Computed properties of Sc2Ti2Sn2O (I4/mmm)

The starting structure is a calculated one from the Alexandria database (agm004539972).

Method
Structure relaxed by r2SCAN in our DFT code. Also run on that structure: the hybrid HSE06 (our DFT code). Relaxed separately: PBEsol (our DFT code) and the machine-learned potential MACE-MPA-0.

Computing times, on virtual CPUs of a shared AMD EPYC server
Method | k-points | One run
r2SCAN (our DFT code) | 9×9×9 | 52 s on 1 CPU
r2SCAN (VASP) | 9×9×9 | not given
PBEsol (our DFT code) | 9×9×9 | 36 s on 1 CPU
r2SCAN (our DFT code, second run) | 9×9×9 | 35 s on 1 CPU
HSE06 (our DFT code) | 9×9×9 | 66 s on 12 CPUs
HISS (our DFT code) | 9×9×9 | 2 min on 12 CPUs
MACE-MPA-0 | n/a | under 1 s on 1 CPU
PBEsol+DMFT (w2dynamics) | 8×8×8 | not given
One run is the wall time to compute the 7-atom cell from scratch, at fixed geometry with those k-points, plus any analysis of its bands, orbitals and charges, which differs between methods. DMFT's k-points and times are for primitive cells, which can have fewer atoms, and one run covers its bands and all the iterations of its loop.

HSE06 tends to make a metal's bands too wide and its moments too large, so a GGA is often nearer to measurement. The density of states is a broadened average over interpolated bands, and can be 20% or more from the value at the Fermi level itself.

Structure
Tetragonal, I4/mmm (No. 139), with a = 4.153 Å, c = 14.915 Å
O 2a (0, 0, 0)
Sc 4e (0, 0, 0.1589)
Ti 4c (0, 1/2, 0)
Sn 4e (0, 0, 0.3596)

Stability
At 0 K, PBEsol finds no imaginary vibration at the zone centre.

Properties
Property | r2SCAN | HSE06 | PBEsol | MACE-MPA-0
Formation energy (eV/atom) | −1.265 | n/a | −1.262 | −1.197
Volume per atom (Å³) | 18.37 | n/a | 17.85 | 19.03
Bulk modulus (GPa) | n/a | n/a | 108 | 94
Density of states at E_F (states/eV per atom) | 0.86 | 0.72 | 0.79 | n/a
Shear modulus (GPa) | n/a | n/a | 34 | 49
Debye temperature from elasticity (K) | n/a | n/a | 308 | 371
Highest phonon at Γ (cm⁻¹) | n/a | n/a | 531 | 383

It has no band gap in r2SCAN, and the states at the Fermi level are mainly Ti d and Sc d. It has none in HSE06 or HISS either. Dynamical mean-field theory (PBEsol+DMFT in w2dynamics; U = 4.6 eV and J = 0.57 eV on Ti d; a static U of 8 eV on O p) describes the paramagnet at 600 K. Such results depend on U and J, and some true Mott insulators stay metals. The paramagnet is a Fermi liquid. It has a mass enhancement of 1.2 and no large unscreened d moment.